Relaxed structures: HfZrRh2Sb2

In HfZrRh2Sb2, every Sb atom was replaced by P or As. Each began in the structure of HfZrRh2Sb2, and the atoms and the lattice relaxed within its symmetry.

HfZrRh2Sb2 (R3m), relaxed in PBEsol (Quantum ESPRESSO):
{"group": "R3m", "cell": {"a": 4.415, "c": 21.628}, "sites": [["Hf", "3a", 0, 0, 0.9999], ["Rh", "3a", 0, 0, 0.1245], ["Rh", "3a", 0, 0, 0.6253], ["Sb", "3a", 0, 0, 0.25], ["Sb", "3a", 0, 0, 0.7498], ["Zr", "3a", 0, 0, 0.4999]]}

HfZrRh2Sb2 (R3m), relaxed in LDA (GPAW):
{"group": "R3m", "cell": {"a": 4.379, "c": 21.457}, "sites": [["Hf", "3a", 0, 0, 0.0001], ["Rh", "3a", 0, 0, 0.3747], ["Rh", "3a", 0, 0, 0.8756], ["Sb", "3a", 0, 0, 0.2504], ["Sb", "3a", 0, 0, 0.7499], ["Zr", "3a", 0, 0, 0.5001]]}

HfZrRh2Sb2 (R3m), relaxed in LAK (VASP):
{"group": "R3m", "cell": {"a": 4.495, "c": 22.03}, "sites": [["Hf", "3a", 0, 0, 0], ["Rh", "3a", 0, 0, 0.3744], ["Rh", "3a", 0, 0, 0.8759], ["Sb", "3a", 0, 0, 0.2506], ["Sb", "3a", 0, 0, 0.7496], ["Zr", "3a", 0, 0, 0.5002]]}

HfZrRh2P2 (R3m), relaxed in PBEsol (Quantum ESPRESSO):
{"group": "R3m", "cell": {"a": 4.181, "c": 20.479}, "sites": [["Hf", "3a", 0, 0, 0.0001], ["P", "3a", 0, 0, 0.2505], ["P", "3a", 0, 0, 0.7497], ["Rh", "3a", 0, 0, 0.3749], ["Rh", "3a", 0, 0, 0.8753], ["Zr", "3a", 0, 0, 0.5001]]}

HfZrRh2P2 (R3m), relaxed in LDA (GPAW):
{"group": "R3m", "cell": {"a": 4.155, "c": 20.355}, "sites": [["Hf", "3a", 0, 0, 0.0001], ["P", "3a", 0, 0, 0.2506], ["P", "3a", 0, 0, 0.7496], ["Rh", "3a", 0, 0, 0.3748], ["Rh", "3a", 0, 0, 0.8754], ["Zr", "3a", 0, 0, 0.5001]]}

HfZrRh2P2 (R3m), relaxed in LAK (VASP):
{"group": "R3m", "cell": {"a": 4.245, "c": 20.799}, "sites": [["Hf", "3a", 0, 0, 0.0001], ["P", "3a", 0, 0, 0.251], ["P", "3a", 0, 0, 0.7492], ["Rh", "3a", 0, 0, 0.3745], ["Rh", "3a", 0, 0, 0.8758], ["Zr", "3a", 0, 0, 0.5002]]}

HfZrRh2As2 (R3m), relaxed in PBEsol (Quantum ESPRESSO):
{"group": "R3m", "cell": {"a": 4.264, "c": 20.883}, "sites": [["As", "3a", 0, 0, 0.2503], ["As", "3a", 0, 0, 0.7499], ["Hf", "3a", 0, 0, 0.0001], ["Rh", "3a", 0, 0, 0.3749], ["Rh", "3a", 0, 0, 0.8754], ["Zr", "3a", 0, 0, 0.5001]]}

HfZrRh2As2 (R3m), relaxed in LDA (GPAW):
{"group": "R3m", "cell": {"a": 4.232, "c": 20.73}, "sites": [["As", "3a", 0, 0, 0.2505], ["As", "3a", 0, 0, 0.7498], ["Hf", "3a", 0, 0, 0.0001], ["Rh", "3a", 0, 0, 0.3748], ["Rh", "3a", 0, 0, 0.8755], ["Zr", "3a", 0, 0, 0.5001]]}

HfZrRh2As2 (R3m), relaxed in LAK (VASP):
{"group": "R3m", "cell": {"a": 4.33, "c": 21.219}, "sites": [["As", "3a", 0, 0, 0.2508], ["As", "3a", 0, 0, 0.7494], ["Hf", "3a", 0, 0, 0.0001], ["Rh", "3a", 0, 0, 0.3745], ["Rh", "3a", 0, 0, 0.8758], ["Zr", "3a", 0, 0, 0.5002]]}

HfZrRh2As2 (R3m), held on the lattice of HfZrRh2Sb2, relaxed in r2SCAN (VASP):
{"group": "R3m", "cell": {"a": 4.439, "c": 21.751}, "sites": [["As", "3a", 0, 0, 0.2506], ["As", "3a", 0, 0, 0.7493], ["Hf", "3a", 0, 0, 0], ["Rh", "3a", 0, 0, 0.1239], ["Rh", "3a", 0, 0, 0.6258], ["Zr", "3a", 0, 0, 0.4997]]}

HfZrRh2As2 (R3m), held on the lattice of HfZrRh2Sb2, relaxed in PBEsol (Quantum ESPRESSO):
{"group": "R3m", "cell": {"a": 4.415, "c": 21.628}, "sites": [["As", "3a", 0, 0, 0.2503], ["As", "3a", 0, 0, 0.7499], ["Hf", "3a", 0, 0, 0.0001], ["Rh", "3a", 0, 0, 0.3747], ["Rh", "3a", 0, 0, 0.8756], ["Zr", "3a", 0, 0, 0.5002]]}

HfZrRh2As2 (R3m), held on the lattice of HfZrRh2Sb2, relaxed in LDA (GPAW):
{"group": "R3m", "cell": {"a": 4.379, "c": 21.456}, "sites": [["As", "3a", 0, 0, 0.2505], ["As", "3a", 0, 0, 0.7497], ["Hf", "3a", 0, 0, 0.0001], ["Rh", "3a", 0, 0, 0.3745], ["Rh", "3a", 0, 0, 0.8758], ["Zr", "3a", 0, 0, 0.5002]]}

HfZrRh2As2 (R3m), held on the lattice of HfZrRh2Sb2, relaxed in LAK (VASP):
{"group": "R3m", "cell": {"a": 4.495, "c": 22.029}, "sites": [["As", "3a", 0, 0, 0.2507], ["As", "3a", 0, 0, 0.7492], ["Hf", "3a", 0, 0, 0.0001], ["Rh", "3a", 0, 0, 0.1237], ["Rh", "3a", 0, 0, 0.6259], ["Zr", "3a", 0, 0, 0.4997]]}
